Magnetic moments of Y3Mn2Tl4Ga5 (Immm)

The starting structure is that of Y3Cu2Ga9 (Immm), with Cu replaced by Mn, and the Ga on one of its sites replaced by Tl.

Method
VASP relaxed the atoms and the lattice in PBE, with PBE PAW potentials (Mn_pv, Ga_d, Y_sv, Tl_d), a 520 eV cutoff, Gaussian smearing of 0.1 eV and 6×3×2 k-points along the computed cell's own vectors. The spins are collinear and spin–orbit coupling is left out, so no moment has an orbital part. An atom's moment is the part within a sphere round it, so the atoms' moments needn't add up to the cell's. In a test, such moments on V to Ni lay typically 0.2 to 0.4 μB from measured ordered moments. In a test, a search of spin orders like the one below ended with antiparallel spins for three in four known antiferromagnets, and with parallel ones for seven in eight ferromagnets.

Computing times, on virtual CPUs of a shared server
Method | k-points | Work | Runs | Total CPU time
PBE (VASP) | 6×3×2 | 1 cell of 28 atoms, relaxed | 9 | 18 h
A total includes any relaxation, mostly from another method's geometry, and further runs for band edges, spin states, other properties or references, whose cells and meshes can differ.

The PBE formation energy is against the pure elements, each relaxed by the same method, and has no fitted corrections. In a test on known compounds, such values lay typically 0.05 eV per atom from measured enthalpies, and over 0.18 in one case of ten. It doesn't show whether the crystal is stable against other compounds.

Results
Property | Method and value
Net spin moment of the 28-atom cell | PBE gives 0.00 μB
Formation energy | PBE gives −0.173 eV/atom
Volume | PBE gives 21.44 Å³ per atom

In PBE the state given has antiparallel spins that cancel, and no gap or one of under 0.1 eV. Its spins started with sizes of 4 μB on Mn. The cell was doubled to hold this order. The crystal was first relaxed from a start with parallel spins, and two other patterns of signs were then tried at that geometry. The lower lay 24 meV per atom of Mn below the first state, so it was relaxed in its turn and is the one given. The first had parallel spins, with a net moment of 12.30 μB for this cell. An order that wasn't tried may lie lower. The relaxation kept the symmetry of the atoms and their starting spins. Any distortions of under 0.02 Å were then averaged out.

Structure
The crystal is orthorhombic (Immm). Its 28-atom cell in POSCAR format:
Y3Mn2Tl4Ga5
1.0
4.5388 0 0
0 9.8984 0
0 0 13.3639
Mn Ga Y Tl
4 10 6 8
Direct
0 0.148 0.5
0 0.852 0.5
0.5 0.648 0
0.5 0.352 0
0.5 0.8691 0.8724
0.5 0.1309 0.1276
0.5 0.1309 0.8724
0.5 0.8691 0.1276
0.5 0 0.5
0 0.3691 0.3724
0 0.6309 0.6276
0 0.6309 0.3724
0 0.3691 0.6276
0 0.5 0
0 0 0.2871
0 0 0.7129
0 0 0
0.5 0.5 0.7871
0.5 0.5 0.2129
0.5 0.5 0.5
0.5 0.79 0.6478
0.5 0.21 0.3522
0.5 0.21 0.6478
0.5 0.79 0.3522
0 0.29 0.1478
0 0.71 0.8522
0 0.71 0.1478
0 0.29 0.8522

Spin moments in μB, in the same order of atoms:
PBE: 3.35 3.35 −3.35 −3.35 0.02 0.02 0.02 0.02 −0.09 −0.02 −0.02 −0.02 −0.02 0.09 −0.05 −0.05 0.07 0.05 0.05 −0.07 −0.01 −0.01 −0.01 −0.01 0.01 0.01 0.01 0.01